Relaxed structures: In2SeS

The S and Se atoms of In2SeS were arranged in different patterns on the sites that they share. All patterns used one cell of 16 atoms with 8 of these sites, and the atoms and the lattice relaxed.

In2SeS (Pm), Pm order with 50% unlike pairs, relaxed in PBE+D3(BJ) (VASP):
{"group": "Pm", "cell": {"a": 6.851, "b": 3.959, "c": 16.527, "beta": 97.66}, "sites": [["In", "1a", 0.4443, 0, 0.3319], ["In", "1a", 0.5016, 0, 0.5027], ["In", "1a", 0.9425, 0, 0.8317], ["In", "1a", 0.9946, 0, 0.002], ["In", "1b", 0.0028, 0.5, 0.5029], ["In", "1b", 0.4433, 0.5, 0.8321], ["In", "1b", 0.5001, 0.5, 0.0026], ["In", "1b", 0.9503, 0.5, 0.332], ["S", "1a", 0.0908, 0, 0.2621], ["S", "1a", 0.1912, 0, 0.5728], ["S", "1a", 0.6871, 0, 0.0724], ["S", "1b", 0.6911, 0.5, 0.5721], ["Se", "1a", 0.583, 0, 0.7508], ["Se", "1b", 0.0838, 0.5, 0.7511], ["Se", "1b", 0.1894, 0.5, 0.0831], ["Se", "1b", 0.5887, 0.5, 0.2515]]}

In2SeS (Pm), Pm order with 61% unlike pairs, relaxed in PBE+D3(BJ) (VASP):
{"group": "Pm", "cell": {"a": 6.847, "b": 3.957, "c": 16.584, "beta": 97.85}, "sites": [["In", "1a", 0.4427, 0, 0.3282], ["In", "1a", 0.5039, 0, 0.4984], ["In", "1a", 0.9301, 0, 0.8292], ["In", "1a", 0.9868, 0, 0.9989], ["In", "1b", 0.4378, 0.5, 0.8276], ["In", "1b", 0.4936, 0.5, 0.998], ["In", "1b", 0.9464, 0.5, 0.3276], ["In", "1b", 0.997, 0.5, 0.4975], ["S", "1a", 0.0882, 0, 0.2583], ["S", "1a", 0.5779, 0, 0.7574], ["S", "1a", 0.6794, 0, 0.0686], ["S", "1b", 0.6904, 0.5, 0.5683], ["Se", "1a", 0.1937, 0, 0.5781], ["Se", "1b", 0.0734, 0.5, 0.7489], ["Se", "1b", 0.184, 0.5, 0.0788], ["Se", "1b", 0.5843, 0.5, 0.2471]]}

In2SeS (Pm), Pm order with 56% unlike pairs, relaxed in PBE+D3(BJ) (VASP):
{"group": "Pm", "cell": {"a": 6.849, "b": 3.955, "c": 8.516, "beta": 105.05}, "sites": [["In", "1a", 0.1128, 0, 0.3464], ["In", "1a", 0.9972, 0, 0.0063], ["In", "1b", 0.5013, 0.5, 0.0012], ["In", "1b", 0.6052, 0.5, 0.3408], ["S", "1a", 0.6216, 0, 0.8631], ["S", "1b", 0.323, 0.5, 0.4844], ["Se", "1a", 0.8253, 0, 0.5033], ["Se", "1b", 0.1131, 0.5, 0.8437]]}
